Relaxed structures: TaSnPtS6

In TaSnPtS6, one Ta atom in 4 was replaced by V or Nb. All runs used one cell of 36 atoms, in which the atoms and the lattice relaxed.

TaSnPtS6 (P1), relaxed in r2SCAN+rVV10 (doubtful: the cell's symmetry or starting geometry may have kept it from a lower structure):
36
Lattice="-0.0478 7.0753 5.6999 0.0457 7.0742 -5.6986 -9.3846 -1.7672 0.0754" pbc="T T T"
S -7.231 5.307 -4.32
S -0.851 5.3 -4.313
S -4.341 7.077 -4.205
S -8.249 3.533 -1.388
S -1.976 3.538 -1.395
S -8.25 7.07 -1.387
S -1.977 7.075 -1.394
S -8.25 10.608 -1.387
S -1.977 10.612 -1.394
S -5.368 1.771 -1.245
S -5.369 5.308 -1.245
S -5.369 8.846 -1.244
Ta -9.318 1.776 -0.016
Ta -9.318 5.314 -0.016
Ta -9.319 8.851 -0.016
Pt -6.29 0.002 0.06
Sn -3.165 1.771 0.104
Pt -6.291 3.539 0.06
Sn -3.165 5.308 0.105
Pt -6.291 7.077 0.061
Sn -3.166 8.846 0.105
Pt -6.292 10.614 0.061
Sn -3.166 12.383 0.105
S -7.277 1.77 1.379
S -0.898 1.763 1.386
S -7.277 5.307 1.379
S -0.898 5.301 1.386
S -7.278 8.845 1.38
S -0.899 8.838 1.387
S -4.387 3.54 1.494
S -4.387 7.077 1.494
S -4.388 10.615 1.495
S -8.297 7.071 4.312
S -2.023 7.075 4.305
S -5.415 5.309 4.455
Ta -9.365 5.314 5.683

TaSnPtS6 (started in P1), relaxed in rVV10 (doubtful: it relaxed to a cell whose proportions differ from the given one's by over 8%):
{"group": "Cm", "cell": {"a": 19.343, "b": 3.606, "c": 5.604, "beta": 91.23}, "sites": [["Pt", "2a", 0.1651, 0.5, 0.0016], ["S", "2a", 0.0598, 0.5, 0.7439], ["S", "2a", 0.1124, 0, 0.2323], ["S", "2a", 0.2125, 0, 0.766], ["S", "2a", 0.2658, 0.5, 0.2677], ["S", "2a", 0.3974, 0.5, 0.7417], ["S", "2a", 0.4557, 0, 0.2473], ["Sn", "2a", 0.33, 0, 0.0176], ["Ta", "2a", 0.0013, 0, 0.9818]]}

V substituting for Ta in TaSnPtS6 (P1), 1 in 4, spin-polarized, relaxed in r2SCAN+rVV10 (doubtful: the cells may differ in a second way, such as a distortion that only some of them made, so their differences needn't come from the stated change):
36
Lattice="0.0288 7.1265 5.7929 0.0531 7.0948 -5.7538 -9.1687 -1.8316 0.0164" pbc="T T T"
S -7.102 5.288 -4.477
S -0.866 5.274 -4.377
S -4.248 7.076 -4.318
S -8.126 3.431 -1.455
S -8.022 10.665 -1.466
S -1.91 3.539 -1.405
S -8.065 7.046 -1.354
S -1.887 7.089 -1.394
S -1.841 10.671 -1.399
S -5.282 1.818 -1.287
S -5.238 5.326 -1.259
S -5.119 8.88 -1.263
Pt -6.212 -0.003 0.017
Ta -9.015 1.417 0.002
Sn -3.099 1.748 0.015
Pt -6.195 3.571 0.041
Sn -3.021 5.333 0.041
Ta -8.805 9 -0.011
Sn -2.974 12.444 0.045
Ta -8.95 5.092 0.063
Pt -6.085 7.138 0.067
Sn -2.92 8.902 0.063
Pt -6.102 10.631 0.053
S -0.943 1.735 1.441
S -7.107 1.77 1.406
S -4.262 3.553 1.429
S -0.862 5.265 1.427
S -7.035 5.367 1.438
S -0.787 8.871 1.386
S -4.179 10.667 1.447
S -4.164 7.122 1.459
S -6.983 8.886 1.494
S -8.092 6.997 4.29
S -2.01 7.134 4.356
S -5.267 5.329 4.521
V -9.137 5.295 5.768

V substituting for Ta in TaSnPtS6 (P1), 1 in 4, spin-polarized, relaxed in rVV10 (doubtful: it relaxed to a cell whose proportions differ from the given one's by over 8%):
36
Lattice="-0.04 7.2463 5.6591 0.04 7.2396 -5.6529 -9.4236 -1.8115 0.0637" pbc="T T T"
S -7.331 5.426 -4.341
S -0.827 5.439 -4.259
S -4.407 7.241 -4.131
S -1.968 7.249 -1.45
S -1.926 3.631 -1.417
S -1.928 10.858 -1.4
S -5.385 1.838 -1.278
S -8.377 3.615 -1.314
S -5.427 5.422 -1.295
S -8.373 7.244 -1.312
S -5.382 9.043 -1.295
Ta -9.192 1.548 -0.085
Ta -9.192 9.305 -0.086
Pt -6.361 0.014 0.047
Sn -3.151 5.422 0.031
Pt -6.31 7.246 0.049
Pt -6.35 10.853 0.047
Sn -3.148 1.79 0.081
Pt -6.322 3.622 0.062
Sn -3.15 9.066 0.057
Sn -3.15 12.699 0.101
Ta -0.061 7.234 0.168
S -7.313 1.821 1.438
S -0.867 1.794 1.392
S -7.307 5.443 1.371
S -7.3 9.04 1.432
S -4.367 3.633 1.494
S -0.912 5.401 1.452
S -4.351 7.234 1.476
S -0.909 9.078 1.455
S -4.419 10.864 1.495
S -8.35 3.73 4.16
S -8.355 7.139 4.157
S -2.051 7.242 4.264
S -5.461 5.437 4.397
V -9.446 5.429 5.666

Nb substituting for Ta in TaSnPtS6 (P1), 1 in 4, relaxed in r2SCAN+rVV10 (doubtful: the cells may differ in a second way, such as a distortion that only some of them made, so their differences needn't come from the stated change):
36
Lattice="-0.0293 7.0958 5.8109 0.0763 7.0788 -5.7975 -9.168 -1.8019 0.0783" pbc="T T T"
S -7.045 5.287 -4.344
S -0.909 5.293 -4.314
S -4.289 7.116 -4.274
S -1.914 3.491 -1.402
S -8.052 7.12 -1.435
S -1.885 7.109 -1.408
S -1.945 10.679 -1.371
S -5.3 1.813 -1.251
S -8.128 3.486 -1.342
S -5.155 5.295 -1.254
S -5.225 8.853 -1.237
Ta -8.791 5.387 0.014
Ta -9.008 9.154 0.002
Nb -8.99 12.158 0.002
Pt -6.253 0.004 0.077
Ta -9.018 1.382 0.081
Sn -3.111 1.754 0.057
Pt -6.154 3.598 0.082
Sn -2.926 5.323 0.062
Pt -6.126 7.045 0.069
Sn -2.985 8.855 0.058
Pt -6.21 10.611 0.061
Sn -3.112 12.402 0.178
S -0.792 5.292 1.347
S -7.111 1.815 1.435
S -7.089 8.816 1.422
S -0.811 8.858 1.356
S -0.923 1.69 1.457
S -4.207 3.571 1.463
S -6.996 5.331 1.542
S -4.191 7.075 1.455
S -4.306 10.571 1.498
S -8.096 3.522 4.184
S -8.13 7.001 4.296
S -2.049 7.049 4.46
S -5.335 5.308 4.587

Nb substituting for Ta in TaSnPtS6 (P1), 1 in 4, relaxed in rVV10 (doubtful: it relaxed to a cell whose proportions differ from the given one's by over 8%):
36
Lattice="-0.0505 7.2266 5.7095 0.092 7.2132 -5.7012 -9.37 -1.8315 0.1049" pbc="T T T"
S -7.211 5.394 -4.216
S -0.812 5.404 -4.219
S -4.412 7.271 -4.088
S -8.227 7.257 -1.459
S -1.95 3.551 -1.418
S -1.919 7.24 -1.425
S -1.975 10.885 -1.368
S -8.318 3.57 -1.343
S -5.271 5.395 -1.252
S -5.437 1.831 -1.249
S -5.351 9.018 -1.24
Ta -8.983 5.518 0.007
Ta -9.221 9.33 -0.015
Nb -9.201 12.429 -0.031
Pt -6.401 0.011 0.103
Ta -9.237 1.396 0.07
Sn -3.195 1.783 0.092
Pt -6.29 3.659 0.091
Sn -2.984 5.421 0.09
Pt -6.256 7.18 0.076
Sn -3.056 9.018 0.071
Pt -6.353 10.806 0.089
Sn -3.193 12.637 0.274
S -0.791 5.386 1.343
S -0.808 9.016 1.35
S -7.301 1.859 1.449
S -7.274 8.967 1.435
S -0.903 1.723 1.457
S -4.318 3.643 1.514
S -4.295 7.208 1.499
S -7.164 5.43 1.557
S -4.432 10.739 1.571
S -8.299 3.597 4.077
S -8.327 7.136 4.171
S -2.087 7.171 4.376
S -5.471 5.414 4.515
